Relaxed structures: CsLi2Sb

In CsLi2Sb, every Cs atom was replaced by K or Rb. Each began in the structure of CsLi2Sb, and the atoms and the lattice relaxed within its symmetry.

CsLi2Sb (R-3m), relaxed in HSE12 (VASP):
{"group": "R-3m", "cell": {"a": 4.791, "c": 19.356}, "sites": [["Cs", "3a", 0, 0, 0], ["Li", "6c", 0, 0, 0.1807], ["Sb", "3b", 0, 0, 0.5]]}

CsLi2Sb (R-3m), relaxed in LDA (SIESTA):
{"group": "R-3m", "cell": {"a": 4.723, "c": 18.502}, "sites": [["Cs", "3a", 0, 0, 0], ["Li", "6c", 0, 0, 0.184], ["Sb", "3b", 0, 0, 0.5]]}

KLi2Sb (R-3m), relaxed in HSE06 (VASP):
{"group": "R-3m", "cell": {"a": 4.738, "c": 17.196}, "sites": [["K", "3a", 0, 0, 0], ["Li", "6c", 0, 0, 0.19], ["Sb", "3b", 0, 0, 0.5]]}

KLi2Sb (R-3m), relaxed in PBEsol (Quantum ESPRESSO):
{"group": "R-3m", "cell": {"a": 4.709, "c": 16.763}, "sites": [["K", "3a", 0, 0, 0], ["Li", "6c", 0, 0, 0.1922], ["Sb", "3b", 0, 0, 0.5]]}

KLi2Sb (R-3m), relaxed in AM05 (VASP):
{"group": "R-3m", "cell": {"a": 4.751, "c": 17.158}, "sites": [["K", "3a", 0, 0, 0], ["Li", "6c", 0, 0, 0.1902], ["Sb", "3b", 0, 0, 0.5]]}

KLi2Sb (R-3m), relaxed in mBEEF (VASP):
{"group": "R-3m", "cell": {"a": 4.705, "c": 17.215}, "sites": [["K", "3a", 0, 0, 0], ["Li", "6c", 0, 0, 0.1892], ["Sb", "3b", 0, 0, 0.5]]}

KLi2Sb (R-3m), relaxed in HSE12 (VASP):
{"group": "R-3m", "cell": {"a": 4.724, "c": 17.168}, "sites": [["K", "3a", 0, 0, 0], ["Li", "6c", 0, 0, 0.1899], ["Sb", "3b", 0, 0, 0.5]]}

KLi2Sb (R-3m), relaxed in LDA (SIESTA):
{"group": "R-3m", "cell": {"a": 4.667, "c": 16.075}, "sites": [["K", "3a", 0, 0, 0], ["Li", "6c", 0, 0, 0.1965], ["Sb", "3b", 0, 0, 0.5]]}

RbLi2Sb (R-3m), relaxed in HSE06 (VASP):
{"group": "R-3m", "cell": {"a": 4.769, "c": 18.269}, "sites": [["Li", "6c", 0, 0, 0.1846], ["Rb", "3a", 0, 0, 0], ["Sb", "3b", 0, 0, 0.5]]}

RbLi2Sb (R-3m), relaxed in AM05 (VASP):
{"group": "R-3m", "cell": {"a": 4.783, "c": 18.225}, "sites": [["Li", "6c", 0, 0, 0.1851], ["Rb", "3a", 0, 0, 0], ["Sb", "3b", 0, 0, 0.5]]}

RbLi2Sb (R-3m), relaxed in mBEEF (VASP):
{"group": "R-3m", "cell": {"a": 4.738, "c": 18.288}, "sites": [["Li", "6c", 0, 0, 0.1849], ["Rb", "3a", 0, 0, 0], ["Sb", "3b", 0, 0, 0.5]]}

RbLi2Sb (R-3m), relaxed in HSE12 (VASP):
{"group": "R-3m", "cell": {"a": 4.756, "c": 18.251}, "sites": [["Li", "6c", 0, 0, 0.1844], ["Rb", "3a", 0, 0, 0], ["Sb", "3b", 0, 0, 0.5]]}

RbLi2Sb (R-3m), relaxed in LDA (SIESTA):
{"group": "R-3m", "cell": {"a": 4.695, "c": 17.396}, "sites": [["Li", "6c", 0, 0, 0.1886], ["Rb", "3a", 0, 0, 0], ["Sb", "3b", 0, 0, 0.5]]}
